Hexagonal Co2InGaO5 from first principles

The starting structure is that of Zn2InGaO5 (P63/mmc), with Zn replaced by Co.

VASP relaxed the atoms and the lattice in PBE+U, with PBE PAW potentials (O, Co, Ga_d, In_d), a 520 eV cutoff, Gaussian smearing of 0.05 eV, U = 3.32 eV on Co d and 8×8×1 k-points along the computed cell's own vectors. r2SCAN was run once at that geometry, with no U, from the same starting spins. The spins are collinear and spin–orbit coupling is left out, so no moment has an orbital part. An atom's moment is the part within a sphere round it, so the atoms' moments needn't add up to the cell's. In a test, such moments on V to Ni lay typically 0.2 to 0.4 μB from measured ordered moments. In a test, a search of spin orders like the one below ended with antiparallel spins for three in four known antiferromagnets, and with parallel ones for seven in eight ferromagnets.

Computing times, on virtual CPUs of a shared Intel Xeon server
Method | k-points | Work | Runs | Total CPU time
PBE+U (VASP) | 8×8×1 | 1 cell of 18 atoms, relaxed | 6 | 54 min
r2SCAN (VASP) | 8×8×1 | 1 cell of 18 atoms, fixed geometry | 1 | 25 min
A total includes any relaxation, mostly from another method's geometry, and further runs for band edges, spin states, other properties or references, whose cells and meshes can differ.

The PBE+U formation energy is against the pure elements, each relaxed by the same method but with no U on Co. It includes the fitted corrections of Wang et al. (2021) that the Materials Project uses: −0.687 eV for each O and −1.638 eV for each Co. In a test on known compounds, such values lay typically 0.05 eV per atom from measured enthalpies, and over 0.18 in one case of ten. It doesn't show whether the crystal is stable against other compounds.

The crystal is hexagonal (P63/mmc). Its 18-atom cell in extended XYZ format, in Å:
18
Lattice="3.373 0 0 -1.6865 2.9211 0 0 0 22.3075" pbc="T T T"
O 0 1.947 12.238
O 0 0 14.771
O 0 1.947 16.731
O 0 0 18.69
O 0 1.947 21.223
O 1.687 0.974 1.084
O 0 0 3.618
O 1.687 0.974 5.577
O 0 0 7.536
O 1.687 0.974 10.07
Co 0 1.947 14.221
Co 0 1.947 19.241
Co 1.687 0.974 3.067
Co 1.687 0.974 8.087
Ga 0 0 16.731
Ga 0 0 5.577
In 0 0 11.154
In 0 0 0

Spin moments in μB, in the same order of atoms:
PBE+U: 0.03 0.12 0.00 −0.12 −0.03 0.03 0.12 0.00 −0.12 −0.03 2.71 −2.71 2.71 −2.71 0.00 0.00 0.00 0.00
r2SCAN: 0.04 0.16 0.00 −0.16 −0.04 0.04 0.16 0.00 −0.16 −0.04 2.66 −2.66 2.66 −2.66 0.00 0.00 0.00 0.00

Property | Method and value
Net spin moment of the 18-atom cell | PBE+U gives 0.00 μB, r2SCAN gives 0.00 μB
Formation energy | PBE+U gives −1.766 eV/atom
Volume | PBE+U gives 12.21 Å³ per atom

In PBE+U the state given has antiparallel spins that cancel, and a gap at the computed k-points. Its spins started with sizes of 4 μB on Co. The crystal was first relaxed from a start with parallel spins, and two other patterns of signs were then tried at that geometry. The lower lay 6 meV per atom of Co below the first state, so it was relaxed in its turn and is the one given. The first had parallel spins, with a net moment of 12.00 μB for this cell. So small a difference leaves the true order open. The relaxation kept the symmetry of the atoms and their starting spins. Any distortions of under 0.02 Å were then averaged out.